Relaxed structures: InGa3PSb3

In InGa3PSb3, every Sb atom was replaced by As or Bi. Each began in the structure of InGa3PSb3, and the atoms and the lattice relaxed within its symmetry.

InGa3PSb3 (Pmm2), relaxed in r2SCAN (VASP):
{"group": "Pmm2", "cell": {"a": 4.281, "b": 8.62, "c": 6.046}, "sites": [["Ga", "1c", 0.5, 0, 0.5342], ["Ga", "2g", 0, 0.2221, 0.9861], ["In", "1d", 0.5, 0.5, 0.4866], ["P", "1a", 0, 0, 0.7445], ["Sb", "1b", 0, 0.5, 0.7781], ["Sb", "2h", 0.5, 0.2276, 0.2423]]}

InGa3PSb3 (Pmm2), relaxed in PBEsol (VASP):
{"group": "Pmm2", "cell": {"a": 4.262, "b": 8.586, "c": 6.021}, "sites": [["Ga", "1c", 0.5, 0, 0.5358], ["Ga", "2g", 0, 0.2218, 0.9857], ["In", "1d", 0.5, 0.5, 0.4854], ["P", "1a", 0, 0, 0.7439], ["Sb", "1b", 0, 0.5, 0.7786], ["Sb", "2h", 0.5, 0.2271, 0.2425]]}

InGa3PSb3 (Pmm2), relaxed in vdW-DF-C09 (SIESTA):
{"group": "Pmm2", "cell": {"a": 4.298, "b": 8.654, "c": 6.063}, "sites": [["Ga", "1c", 0.5, 0, 0.5347], ["Ga", "2g", 0, 0.2227, 0.9862], ["In", "1d", 0.5, 0.5, 0.4861], ["P", "1a", 0, 0, 0.7436], ["Sb", "1b", 0, 0.5, 0.778], ["Sb", "2h", 0.5, 0.2276, 0.2426]]}

InGa3PAs3 (Pmm2), relaxed in r2SCAN (VASP):
{"group": "Pmm2", "cell": {"a": 4.036, "b": 8.103, "c": 5.723}, "sites": [["As", "1b", 0, 0.5, 0.7804], ["As", "2h", 0.5, 0.2334, 0.2405], ["Ga", "1c", 0.5, 0, 0.5103], ["Ga", "2g", 0, 0.2353, 0.9953], ["In", "1d", 0.5, 0.5, 0.4956], ["P", "1a", 0, 0, 0.7421]]}

InGa3PAs3 (Pmm2), relaxed in PBEsol (VASP):
{"group": "Pmm2", "cell": {"a": 4.028, "b": 8.088, "c": 5.71}, "sites": [["As", "1b", 0, 0.5, 0.7804], ["As", "2h", 0.5, 0.2333, 0.2406], ["Ga", "1c", 0.5, 0, 0.5112], ["Ga", "2g", 0, 0.2349, 0.995], ["In", "1d", 0.5, 0.5, 0.4953], ["P", "1a", 0, 0, 0.7419]]}

InGa3PAs3 (Pmm2), relaxed in vdW-DF-C09 (SIESTA):
{"group": "Pmm2", "cell": {"a": 4.063, "b": 8.156, "c": 5.754}, "sites": [["As", "1b", 0, 0.5, 0.7795], ["As", "2h", 0.5, 0.2338, 0.2409], ["Ga", "1c", 0.5, 0, 0.5108], ["Ga", "2g", 0, 0.2353, 0.9953], ["In", "1d", 0.5, 0.5, 0.4955], ["P", "1a", 0, 0, 0.7418]]}

InGa3PBi3 (Pmm2), relaxed in r2SCAN (VASP):
{"group": "Pmm2", "cell": {"a": 4.363, "b": 8.879, "c": 6.209}, "sites": [["Bi", "1b", 0, 0.5, 0.782], ["Bi", "2h", 0.5, 0.2255, 0.2435], ["Ga", "1c", 0.5, 0, 0.5421], ["Ga", "2g", 0, 0.2148, 0.981], ["In", "1d", 0.5, 0.5, 0.4827], ["P", "1a", 0, 0, 0.7442]]}

InGa3PBi3 (Pmm2), relaxed in PBEsol (VASP):
{"group": "Pmm2", "cell": {"a": 4.33, "b": 8.848, "c": 6.196}, "sites": [["Bi", "1b", 0, 0.5, 0.7835], ["Bi", "2h", 0.5, 0.2246, 0.2441], ["Ga", "1c", 0.5, 0, 0.5446], ["Ga", "2g", 0, 0.2144, 0.9799], ["In", "1d", 0.5, 0.5, 0.4805], ["P", "1a", 0, 0, 0.7434]]}

InGa3PBi3 (Pmm2), relaxed in vdW-DF-C09 (SIESTA):
{"group": "Pmm2", "cell": {"a": 4.367, "b": 8.927, "c": 6.241}, "sites": [["Bi", "1b", 0, 0.5, 0.7831], ["Bi", "2h", 0.5, 0.2253, 0.2446], ["Ga", "1c", 0.5, 0, 0.5431], ["Ga", "2g", 0, 0.2153, 0.9803], ["In", "1d", 0.5, 0.5, 0.4811], ["P", "1a", 0, 0, 0.743]]}

InGa3PAs3 (Pmm2), held on the lattice of InGa3PSb3, relaxed in r2SCAN (VASP):
{"group": "Pmm2", "cell": {"a": 4.282, "b": 8.62, "c": 6.046}, "sites": [["As", "1b", 0, 0.5, 0.7762], ["As", "2h", 0.5, 0.2352, 0.2417], ["Ga", "1c", 0.5, 0, 0.5058], ["Ga", "2g", 0, 0.2353, 0.9958], ["In", "1d", 0.5, 0.5, 0.4991], ["P", "1a", 0, 0, 0.7439]]}

InGa3PAs3 (Pmm2), held on the lattice of InGa3PSb3, relaxed in PBEsol (VASP):
{"group": "Pmm2", "cell": {"a": 4.262, "b": 8.586, "c": 6.022}, "sites": [["As", "1b", 0, 0.5, 0.7761], ["As", "2h", 0.5, 0.2351, 0.2418], ["Ga", "1c", 0.5, 0, 0.5073], ["Ga", "2g", 0, 0.2351, 0.9955], ["In", "1d", 0.5, 0.5, 0.4982], ["P", "1a", 0, 0, 0.744]]}

InGa3PAs3 (Pmm2), held on the lattice of InGa3PSb3, relaxed in vdW-DF-C09 (SIESTA):
{"group": "Pmm2", "cell": {"a": 4.298, "b": 8.655, "c": 6.063}, "sites": [["As", "1b", 0, 0.5, 0.7757], ["As", "2h", 0.5, 0.2356, 0.242], ["Ga", "1c", 0.5, 0, 0.5066], ["Ga", "2g", 0, 0.2356, 0.9958], ["In", "1d", 0.5, 0.5, 0.4986], ["P", "1a", 0, 0, 0.7436]]}
